Monoclinic Bi4O3S3 from first principles

This crystal was built from Sb4O3S3 (C2; itself made from Au2O3 by substitution) by replacing Sb by Bi.

Our DFT code relaxed the cell in PBE+D3(BJ), with our DFT code's soft PAW datasets, plane waves to 420 eV, Gaussian smearing of 0.02 eV. That geometry also served for the hybrid HSE06@PBE (GPAW). A copy was also relaxed with the machine-learned potential MACE-MPA-0+D3(BJ).

Computing times, on virtual CPUs of a shared Intel Xeon (Granite Rapids) server
Method | k-points | One run
PBE+D3(BJ) (our DFT code) | 7×7×3 | 2.4 min on 1 CPU
r2SCAN+D3(BJ)-ATM (our DFT code) | 7×7×3 | 1.9 min on 1 CPU
HSE06@PBE (GPAW) | 4×4×2 | not given
MACE-MPA-0+D3(BJ) | n/a | under 1 s on 1 CPU
One run is the wall time to compute the 10-atom cell from scratch, at fixed geometry with those k-points, plus any analysis of its bands, orbitals and charges, which differs between methods.

The HSE06@PBE k-mesh misses a band edge, which was reached by a step of 0.62 eV along the PBE+D3(BJ) bands. Spin-orbit coupling is left out of the properties listed below, though the crystal holds Bi. The formation energy's elemental references include the S8 molecule. In PBE+D3(BJ), the conduction edge lies off the points of symmetry and was only roughly located, which at times puts the electron mass 10% or more off.

The crystal is monoclinic (C2). Its primitive cell in POSCAR format:
Bi4O3S3
1.0
5.9121 -1.887 0.0125
5.9121 1.887 0.0125
-5.819 0 9.286
O S Bi
3 3 4
Direct
0.1857 0.8143 0.5
0.4382 0.2234 0.1152
0.7766 0.5618 0.8848
0.1121 0.8879 0
0.3467 0.0821 0.3472
0.9179 0.6533 0.6528
0.394 0.1971 0.8961
0.8029 0.606 0.1039
0.6478 0.4863 0.3935
0.5137 0.3522 0.6065

Method | Band gap (eV) | Formation energy (eV/atom) | Volume per atom (Å³) | Harmonic-mean electron mass (m_e)
PBE+D3(BJ) | 0.60 | −0.778 | 20.75 | 0.271
HSE06@PBE | 1.39 | n/a | n/a | n/a
MACE-MPA-0+D3(BJ) | n/a | −0.893 | 20.06 | n/a

In PBE+D3(BJ) the gap is indirect; the valence edge is mainly S p and O p; the conduction edge is mainly Bi p.

At 0 K, PBE+D3(BJ) finds a vibration that is very soft or unstable.